Relaxed structures: ZnMoN2

In ZnMoN2, every Zn atom was replaced by Mg, Co, Cd or Hg. Each began in the structure of ZnMoN2, and the atoms and the lattice relaxed within its symmetry.

ZnMoN2 (P63mc), relaxed in PBEsol:
{"group": "P6_3mc", "cell": {"a": 2.897, "c": 11.393}, "sites": [["Mo", "2b", "1/3", "2/3", 0.2292], ["N", "2b", "1/3", "2/3", 0.6133], ["N", "2b", "1/3", "2/3", 0.8353], ["Zn", "2b", "1/3", "2/3", 0.9996]]}

MgMoN2 (P63mc), unstable to distortion according to a learned potential, relaxed in PBEsol:
{"group": "P6_3mc", "cell": {"a": 2.922, "c": 11.573}, "sites": [["Mg", "2b", "1/3", "2/3", 0.002], ["Mo", "2b", "1/3", "2/3", 0.229], ["N", "2b", "1/3", "2/3", 0.6135], ["N", "2b", "1/3", "2/3", 0.8329]]}

MgMoN2 (P63mc), unstable to distortion according to a learned potential, relaxed in HSE06:
{"group": "P6_3mc", "cell": {"a": 2.918, "c": 11.512}, "sites": [["Mg", "2b", "1/3", "2/3", 0.0023], ["Mo", "2b", "1/3", "2/3", 0.229], ["N", "2b", "1/3", "2/3", 0.6129], ["N", "2b", "1/3", "2/3", 0.8332]]}

CdMoN2 (P63mc), relaxed in PBEsol:
{"group": "P6_3mc", "cell": {"a": 2.944, "c": 12.51}, "sites": [["Cd", "2b", "1/3", "2/3", 0.9941], ["Mo", "2b", "1/3", "2/3", 0.2297], ["N", "2b", "1/3", "2/3", 0.6302], ["N", "2b", "1/3", "2/3", 0.8234]]}

CdMoN2 (P63mc), relaxed in r2SCAN:
{"group": "P6_3mc", "cell": {"a": 2.963, "c": 12.537}, "sites": [["Cd", "2b", "1/3", "2/3", 0.9945], ["Mo", "2b", "1/3", "2/3", 0.2299], ["N", "2b", "1/3", "2/3", 0.6293], ["N", "2b", "1/3", "2/3", 0.8238]]}

CdMoN2 (P63mc), relaxed in HSE06:
{"group": "P6_3mc", "cell": {"a": 2.948, "c": 12.418}, "sites": [["Cd", "2b", "1/3", "2/3", 0.9949], ["Mo", "2b", "1/3", "2/3", 0.2297], ["N", "2b", "1/3", "2/3", 0.6285], ["N", "2b", "1/3", "2/3", 0.8243]]}

HgMoN2 (P63mc), unstable to distortion according to a learned potential, relaxed in r2SCAN:
{"group": "P6_3mc", "cell": {"a": 2.968, "c": 13.106}, "sites": [["Hg", "2b", "1/3", "2/3", 0.988], ["Mo", "2b", "1/3", "2/3", 0.2306], ["N", "2b", "1/3", "2/3", 0.6394], ["N", "2b", "1/3", "2/3", 0.8194]]}

HgMoN2 (P63mc), unstable to distortion according to a learned potential, relaxed in HSE06:
{"group": "P6_3mc", "cell": {"a": 2.954, "c": 12.836}, "sites": [["Hg", "2b", "1/3", "2/3", 0.9895], ["Mo", "2b", "1/3", "2/3", 0.2304], ["N", "2b", "1/3", "2/3", 0.6366], ["N", "2b", "1/3", "2/3", 0.8209]]}

CdMoN2 (P63mc), held on the lattice of ZnMoN2, relaxed in PBEsol:
{"group": "P6_3mc", "cell": {"a": 2.897, "c": 11.393}, "sites": [["Cd", "2b", "1/3", "2/3", 0.9968], ["Mo", "2b", "1/3", "2/3", 0.2301], ["N", "2b", "1/3", "2/3", 0.6232], ["N", "2b", "1/3", "2/3", 0.8273]]}

CdMoN2 (P63mc), held on the lattice of ZnMoN2, relaxed in r2SCAN:
{"group": "P6_3mc", "cell": {"a": 2.915, "c": 11.409}, "sites": [["Cd", "2b", "1/3", "2/3", 0.9971], ["Mo", "2b", "1/3", "2/3", 0.2302], ["N", "2b", "1/3", "2/3", 0.6227], ["N", "2b", "1/3", "2/3", 0.8274]]}

CdMoN2 (P63mc), held on the lattice of ZnMoN2, relaxed in HSE06:
{"group": "P6_3mc", "cell": {"a": 2.9, "c": 11.399}, "sites": [["Cd", "2b", "1/3", "2/3", 0.997], ["Mo", "2b", "1/3", "2/3", 0.23], ["N", "2b", "1/3", "2/3", 0.623], ["N", "2b", "1/3", "2/3", 0.8273]]}
